Relaxed structures: W2SSe3

One point defect at a time was put into W2SSe3: S-on-W antisite (next to 6 Se); S interstitial. The perfect cell has 24 atoms. Its lattice was held, and the atoms relaxed.

A neutral S-on-W antisite (next to 6 Se) in W2SSe3 (P3m1), 24-atom cell, relaxed in PBE+D3(BJ) (VASP):
24
Lattice="-6.4988 0 0 3.2494 5.6281 0 0 0 -12.6203" pbc="T T T"
Se -4.82 0.829 -11.282
Se -0.068 3.853 -11.282
Se -3.314 3.715 -11.19
Se -1.531 0.992 -11.06
S 0.74 2.303 -9.617
W -3.251 1.787 -9.484
W -1.699 4.648 -9.509
W 1.547 4.734 -9.484
Se -4.928 0.848 -7.809
Se -3.312 3.716 -7.814
Se -0.105 3.75 -7.809
Se -1.692 0.899 -7.733
Se -3.284 1.859 -4.773
Se -0.03 1.859 -4.769
Se -1.657 4.671 -4.767
Se 1.593 4.669 -4.773
W -4.904 0.922 -3.058
W -1.658 0.919 -3.065
W -3.285 3.731 -3.055
W -0.029 3.735 -3.058
S -3.276 1.855 -1.529
S -0.033 1.857 -1.536
S -1.656 4.672 -1.534
S 1.593 4.678 -1.529

A neutral S interstitial in W2SSe3 (P3m1), 24-atom cell, relaxed in PBE+D3(BJ) (VASP):
25
Lattice="-6.4988 0 0 3.2494 5.6281 0 0 0 -12.6203" pbc="T T T"
Se -4.914 0.937 -11.523
Se -1.653 0.915 -11.523
Se -3.302 3.772 -11.523
Se -0.005 3.771 -11.514
W -3.242 1.902 -9.876
W -0.078 1.908 -9.857
W -1.655 4.639 -9.857
W 1.599 4.697 -9.786
S -4.932 0.927 -8.559
Se -1.661 0.965 -8.115
Se -3.262 3.74 -8.115
Se -0.041 3.75 -8.096
Se -4.354 1.26 -6.539
Se 1.563 4.676 -4.651
Se -0.077 1.845 -4.621
Se -1.709 4.671 -4.621
Se -3.241 1.903 -4.459
W -4.953 0.914 -2.902
W -1.655 0.898 -2.884
W -0.071 3.733 -2.941
W -3.318 3.779 -2.884
S -3.305 1.865 -1.402
S -0.055 1.878 -1.401
S -1.67 4.674 -1.401
S 1.536 4.661 -1.401
